Relaxed structures: LaNi2GeSb

In LaNi2GeSb, a fraction x of the La atoms was replaced by Nd. Every composition used one cell of 20 atoms with 4 of these sites, and the atoms and the lattice relaxed.

LaNi2GeSb (P4/nmm), relaxed in PBEsol (VASP):
{"group": "P4/nmm", "origin": 2, "cell": {"a": 4.279, "c": 9.86}, "sites": [["Ge", "2b", 0.25, 0.75, 0.5], ["La", "2c", 0.25, 0.25, 0.7394], ["Ni", "2a", 0.25, 0.75, 0], ["Ni", "2c", 0.25, 0.25, 0.3912], ["Sb", "2c", 0.25, 0.25, 0.1349]]}

NdNi2GeSb (P4/nmm), spin-polarized, relaxed in PBEsol (VASP):
{"group": "P4/nmm", "origin": 2, "cell": {"a": 4.212, "c": 9.88}, "sites": [["Ge", "2b", 0.25, 0.75, 0.5], ["Nd", "2c", 0.25, 0.25, 0.7382], ["Ni", "2a", 0.25, 0.75, 0], ["Ni", "2c", 0.25, 0.25, 0.3891], ["Sb", "2c", 0.25, 0.25, 0.1374]]}
